HgCu8 (I4/mmm)

HgCu8 was modelled from AuCu8 (I4/mmm) by replacing Au by Hg.

We optimised the atoms and lattice with plane-wave r2SCAN in our DFT code, keeping the symmetry. For comparison we relaxed it with the hybrid HSE06 (our DFT code), PBEsol (our DFT code) and the machine-learned potential SevenNet-l3i5.

Computing times, on virtual CPUs of a shared AMD EPYC server
Method | k-points | One run
r2SCAN (our DFT code) | 10×10×10 | 1.7 min on 1 CPU
PBEsol (our DFT code) | 10×10×10 | 62 s on 1 CPU
MS-B86bl (VASP) | 10×10×10 | not given
r2SCAN+SOC (our DFT code) | 10×10×10 | 69 s on 4 CPUs
HSE06 (our DFT code) | 10×10×10 | 54 s on 16 CPUs
SevenNet-l3i5 | n/a | under 1 s on 1 CPU
One run is the wall time to compute the 9-atom cell from scratch, at fixed geometry with those k-points, plus any analysis of its bands, orbitals and charges, which differs between methods.

HSE06 tends to make a metal's bands too wide and its moments too large, so a GGA is often nearer to measurement. The density of states is a broadened average over interpolated bands, and can be 20% or more from the value at the Fermi level itself. The k-mesh alone can make changes of about 3% in the density of states, so its trend here is hardly resolved.

The crystal is tetragonal, I4/mmm (No. 139), with a = 7.826 Å, c = 3.671 Å. Its sites are Cu 8h (0.325, 0.325, 0), 8i (0, 0.341, 0); Hg 2a (0, 0, 0).

At 0 K, PBEsol finds no imaginary vibration at the zone centre. In r2SCAN it is unstable against its elements.

Property | r2SCAN | HSE06 | PBEsol | SevenNet-l3i5
Formation energy (eV/atom) | 0.067 | 0.026 | 0.048 | 0.083
Volume per atom (Å³) | 12.49 | 13.01 | 12.31 | 12.95
Bulk modulus (GPa) | 148 | n/a | 155 | 128
Density of states at E_F (states/eV per atom) | 0.29 | 0.24 | 0.30 | n/a
Shear modulus (GPa) | 45 | n/a | 48 | 28
Debye temperature from elasticity (K) | 299 | n/a | 310 | 240
Highest phonon at Γ (cm⁻¹) | n/a | n/a | 232 | 218

It has no band gap in r2SCAN. It has none in HSE06 either. The tight-binding model GFN1-xTB disagrees on the bulk modulus, giving 44 GPa.